Relaxed structures: MgPt5Ga

One point defect at a time was put into MgPt5Ga: Mg vacancy; Pt vacancy (12-fold site); B interstitial. The perfect cell has 28 atoms. Its lattice was held, and the atoms relaxed.

A neutral Mg vacancy in MgPt5Ga (P4/mmm), 28-atom cell, relaxed in r2SCAN:
{"group": "I4/mmm", "cell": {"a": 7.845, "c": 14.466}, "sites": [["Ga", "8f", 0.25, 0.25, 0.25], ["Mg", "2b", 0, 0, 0.5], ["Mg", "4c", 0, 0.5, 0], ["Pt", "8h", 0.2452, 0.2452, 0], ["Pt", "16n", 0, 0.2439, 0.1347], ["Pt", "16n", 0, 0.251, 0.363]]}

A neutral Mg vacancy in MgPt5Ga (P4/mmm), 28-atom cell, relaxed in PBEsol:
{"group": "I4/mmm", "cell": {"a": 7.818, "c": 14.36}, "sites": [["Ga", "8f", 0.25, 0.25, 0.25], ["Mg", "2b", 0, 0, 0.5], ["Mg", "4c", 0, 0.5, 0], ["Pt", "8h", 0.2451, 0.2451, 0], ["Pt", "16n", 0, 0.2435, 0.1344], ["Pt", "16n", 0, 0.2512, 0.3631]]}

A neutral Pt vacancy (12-fold site) in MgPt5Ga (P4/mmm), 28-atom cell, relaxed in r2SCAN:
{"group": "I4/mmm", "cell": {"a": 7.845, "c": 14.466}, "sites": [["Ga", "4d", 0, 0.5, 0.25], ["Ga", "4e", 0, 0, 0.2523], ["Mg", "8h", 0.2388, 0.2388, 0], ["Pt", "2b", 0, 0, 0.5], ["Pt", "4c", 0, 0.5, 0], ["Pt", "16n", 0, 0.2482, 0.1397], ["Pt", "16n", 0, 0.2514, 0.3657]]}

A neutral Pt vacancy (12-fold site) in MgPt5Ga (P4/mmm), 28-atom cell, relaxed in PBEsol:
{"group": "I4/mmm", "cell": {"a": 7.818, "c": 14.36}, "sites": [["Ga", "4d", 0, 0.5, 0.25], ["Ga", "4e", 0, 0, 0.2522], ["Mg", "8h", 0.2385, 0.2385, 0], ["Pt", "2b", 0, 0, 0.5], ["Pt", "4c", 0, 0.5, 0], ["Pt", "16n", 0, 0.2487, 0.1399], ["Pt", "16n", 0, 0.2511, 0.3658]]}

A neutral B interstitial in MgPt5Ga (P4/mmm), 28-atom cell, relaxed in r2SCAN:
{"group": "I4mm", "cell": {"a": 7.845, "c": 14.466}, "sites": [["B", "2a", 0, 0, 0.8465], ["Ga", "8c", 0.2435, 0.2435, 0.2538], ["Mg", "2a", 0, 0, 0.0157], ["Mg", "2a", 0, 0, 0.5069], ["Mg", "4b", 0, 0.5, 0.008], ["Pt", "8c", 0.2489, 0.2489, 0.5058], ["Pt", "8d", 0, 0.2484, 0.3689], ["Pt", "8d", 0, 0.2491, 0.6445], ["Pt", "8d", 0, 0.2534, 0.1424], ["Pt", "8d", 0, 0.2577, 0.8633]]}

A neutral B interstitial in MgPt5Ga (P4/mmm), 28-atom cell, relaxed in PBEsol:
{"group": "I4mm", "cell": {"a": 7.818, "c": 14.36}, "sites": [["B", "2a", 0, 0, 0.8411], ["Ga", "8c", 0.243, 0.243, 0.2541], ["Mg", "2a", 0, 0, 0.0127], ["Mg", "2a", 0, 0, 0.5079], ["Mg", "4b", 0, 0.5, 0.0083], ["Pt", "8c", 0.249, 0.249, 0.5061], ["Pt", "8d", 0, 0.2483, 0.3696], ["Pt", "8d", 0, 0.2493, 0.6452], ["Pt", "8d", 0, 0.2528, 0.142], ["Pt", "8d", 0, 0.2578, 0.8635]]}

A neutral B interstitial in MgPt5Ga (P4/mmm), 28-atom cell, relaxed in r2SCAN+SOC:
{"group": "I4mm", "cell": {"a": 7.833, "c": 14.475}, "sites": [["B", "2a", 0, 0, 0.8457], ["Ga", "8c", 0.2432, 0.2432, 0.2538], ["Mg", "2a", 0, 0, 0.0146], ["Mg", "2a", 0, 0, 0.5075], ["Mg", "4b", 0, 0.5, 0.008], ["Pt", "8c", 0.2487, 0.2487, 0.506], ["Pt", "8d", 0, 0.2485, 0.3694], ["Pt", "8d", 0, 0.2495, 0.6445], ["Pt", "8d", 0, 0.2528, 0.1418], ["Pt", "8d", 0, 0.2578, 0.8634]]}
